Relaxed structures: Ba2IrO6

One point defect at a time was put into Ba2IrO6: Ba vacancy (site 1 of 2); Ir vacancy. The perfect cell has 54 atoms. Its lattice was held, and the atoms relaxed.

Ba2IrO6 (P63mc), relaxed in r2SCAN:
{"group": "P6_3mc", "cell": {"a": 5.725, "c": 9.29}, "sites": [["Ba", "2a", 0, 0, 0.0011], ["Ba", "2b", "1/3", "2/3", 0.2656], ["Ir", "2b", "1/3", "2/3", 0.6513], ["O", "6c", 0.0282, 0.5141, 0.5326], ["O", "6c", 0.1761, 0.3523, 0.7614]]}

Ba2IrO6 (P63mc), relaxed in PBEsol:
{"group": "P6_3mc", "cell": {"a": 5.665, "c": 9.184}, "sites": [["Ba", "2a", 0, 0, 0.0021], ["Ba", "2b", "1/3", "2/3", 0.2654], ["Ir", "2b", "1/3", "2/3", 0.651], ["O", "6c", 0.0243, 0.5122, 0.5312], ["O", "6c", 0.1744, 0.3488, 0.7627]]}

A neutral Ba vacancy (site 1 of 2) in Ba2IrO6 (P63mc), 54-atom cell, relaxed in r2SCAN:
{"group": "P31m", "cell": {"a": 9.916, "c": 9.29}, "sites": [["Ba", "1a", 0, 0, 0.504], ["Ba", "2b", "1/3", "2/3", 0.0027], ["Ba", "2b", "1/3", "2/3", 0.4992], ["Ba", "3c", 0, 0.3269, 0.2602], ["Ba", "3c", 0, 0.6813, 0.7742], ["Ir", "3c", 0, 0.3404, 0.6493], ["Ir", "3c", 0, 0.6628, 0.1524], ["O", "3c", 0, 0.1819, 0.7521], ["O", "3c", 0, 0.4888, 0.5286], ["O", "3c", 0, 0.5088, 0.0343], ["O", "3c", 0, 0.8132, 0.2682], ["O", "6d", 0.1533, 0.8098, 0.0353], ["O", "6d", 0.1539, 0.34, 0.531], ["O", "6d", 0.1554, 0.6585, 0.2616], ["O", "6d", 0.1556, 0.4951, 0.7609]]}

A neutral Ba vacancy (site 1 of 2) in Ba2IrO6 (P63mc), 54-atom cell, relaxed in PBEsol:
{"group": "P31m", "cell": {"a": 9.812, "c": 9.184}, "sites": [["Ba", "1a", 0, 0, 0.5051], ["Ba", "2b", "1/3", "2/3", 0.0041], ["Ba", "2b", "1/3", "2/3", 0.5005], ["Ba", "3c", 0, 0.3266, 0.2599], ["Ba", "3c", 0, 0.6813, 0.7739], ["Ir", "3c", 0, 0.3404, 0.6489], ["Ir", "3c", 0, 0.6623, 0.1522], ["O", "3c", 0, 0.1802, 0.7538], ["O", "3c", 0, 0.4913, 0.5274], ["O", "3c", 0, 0.5065, 0.0329], ["O", "3c", 0, 0.8147, 0.2693], ["O", "6d", 0.1555, 0.8112, 0.0337], ["O", "6d", 0.1555, 0.3398, 0.5292], ["O", "6d", 0.1571, 0.658, 0.2631], ["O", "6d", 0.1575, 0.4968, 0.762]]}

A neutral Ir vacancy in Ba2IrO6 (P63mc), 54-atom cell, relaxed in r2SCAN:
{"group": "P31m", "cell": {"a": 9.916, "c": 9.29}, "sites": [["Ba", "1a", 0, 0, 0.7369], ["Ba", "2b", "1/3", "2/3", 0.7647], ["Ba", "3c", 0, 0.3456, 0.4927], ["Ba", "3c", 0, 0.3695, 0.0003], ["Ba", "3c", 0, 0.7061, 0.2631], ["Ir", "2b", "1/3", "2/3", 0.1627], ["Ir", "3c", 0, 0.6714, 0.6511], ["O", "3c", 0, 0.2285, 0.2338], ["O", "3c", 0, 0.5093, 0.7535], ["O", "3c", 0, 0.8214, 0.5276], ["O", "3c", 0, 0.9154, 0.0367], ["O", "6d", 0.152, 0.8259, 0.7669], ["O", "6d", 0.1562, 0.6758, 0.5355], ["O", "6d", 0.1645, 0.5341, 0.2706], ["O", "6d", 0.1909, 0.6867, 0.0405]]}

A neutral Ir vacancy in Ba2IrO6 (P63mc), 54-atom cell, relaxed in PBEsol:
{"group": "P31m", "cell": {"a": 9.812, "c": 9.184}, "sites": [["Ba", "1a", 0, 0, 0.7416], ["Ba", "2b", "1/3", "2/3", 0.7632], ["Ba", "3c", 0, 0.3452, 0.4942], ["Ba", "3c", 0, 0.3708, 0.0001], ["Ba", "3c", 0, 0.7056, 0.2632], ["Ir", "2b", "1/3", "2/3", 0.1629], ["Ir", "3c", 0, 0.6721, 0.65], ["O", "3c", 0, 0.2295, 0.2336], ["O", "3c", 0, 0.508, 0.7535], ["O", "3c", 0, 0.8243, 0.5262], ["O", "3c", 0, 0.9136, 0.0413], ["O", "6d", 0.1543, 0.8277, 0.7673], ["O", "6d", 0.1578, 0.6761, 0.5327], ["O", "6d", 0.1626, 0.5321, 0.2722], ["O", "6d", 0.1897, 0.6879, 0.0395]]}
